Relaxed structures: ScPtSb

In ScPtSb, a fraction x of the Pt atoms was replaced by Ni. Every composition used one cell of 12 atoms with 4 of these sites, and the atoms and the lattice relaxed.

ScPtSb (F-43m), relaxed in WC (SIESTA):
{"group": "F-43m", "cell": {"a": 6.339}, "sites": [["Pt", "4c", 0.25, 0.25, 0.25], ["Sb", "4b", 0, 0, 0.5], ["Sc", "4a", 0, 0, 0]]}

Sc4NiPt3Sb4 (P-43m), relaxed in PBEsol (VASP):
{"group": "P-43m", "cell": {"a": 6.25}, "sites": [["Ni", "1a", 0, 0, 0], ["Pt", "3c", 0, 0.5, 0.5], ["Sb", "4e", 0.2433, 0.2433, 0.2433], ["Sc", "4e", 0.2472, 0.2472, 0.7528]]}

Sc4NiPt3Sb4 (P-43m), relaxed in LDA (GPAW):
{"group": "P-43m", "cell": {"a": 6.186}, "sites": [["Ni", "1a", 0, 0, 0], ["Pt", "3c", 0, 0.5, 0.5], ["Sb", "4e", 0.2429, 0.2429, 0.2429], ["Sc", "4e", 0.2468, 0.2468, 0.7532]]}

Sc2NiPtSb2 (P-4m2), relaxed in r2SCAN (VASP):
{"group": "P-4m2", "cell": {"a": 4.394, "c": 6.264}, "sites": [["Ni", "1c", 0.5, 0.5, 0.5], ["Pt", "1a", 0, 0, 0], ["Sb", "2g", 0, 0.5, 0.7375], ["Sc", "2g", 0, 0.5, 0.2563]]}

Sc2NiPtSb2 (P-4m2), relaxed in PBEsol (VASP):
{"group": "P-4m2", "cell": {"a": 4.359, "c": 6.222}, "sites": [["Ni", "1c", 0.5, 0.5, 0.5], ["Pt", "1a", 0, 0, 0], ["Sb", "2g", 0, 0.5, 0.7372], ["Sc", "2g", 0, 0.5, 0.2567]]}

Sc2NiPtSb2 (P-4m2), relaxed in WC (SIESTA):
{"group": "P-4m2", "cell": {"a": 4.371, "c": 6.246}, "sites": [["Ni", "1c", 0.5, 0.5, 0.5], ["Pt", "1a", 0, 0, 0], ["Sb", "2g", 0, 0.5, 0.7353], ["Sc", "2g", 0, 0.5, 0.2552]]}

Sc4Ni3PtSb4 (P-43m), relaxed in r2SCAN (VASP):
{"group": "P-43m", "cell": {"a": 6.161}, "sites": [["Ni", "3c", 0, 0.5, 0.5], ["Pt", "1a", 0, 0, 0], ["Sb", "4e", 0.2558, 0.2558, 0.2558], ["Sc", "4e", 0.2535, 0.2535, 0.7465]]}

Sc4Ni3PtSb4 (P-43m), relaxed in PBEsol (VASP):
{"group": "P-43m", "cell": {"a": 6.114}, "sites": [["Ni", "3c", 0, 0.5, 0.5], ["Pt", "1a", 0, 0, 0], ["Sb", "4e", 0.2561, 0.2561, 0.2561], ["Sc", "4e", 0.2536, 0.2536, 0.7464]]}

ScNiSb (F-43m), relaxed in r2SCAN (VASP):
{"group": "F-43m", "cell": {"a": 6.084}, "sites": [["Ni", "4c", 0.25, 0.25, 0.25], ["Sb", "4b", 0, 0, 0.5], ["Sc", "4a", 0, 0, 0]]}
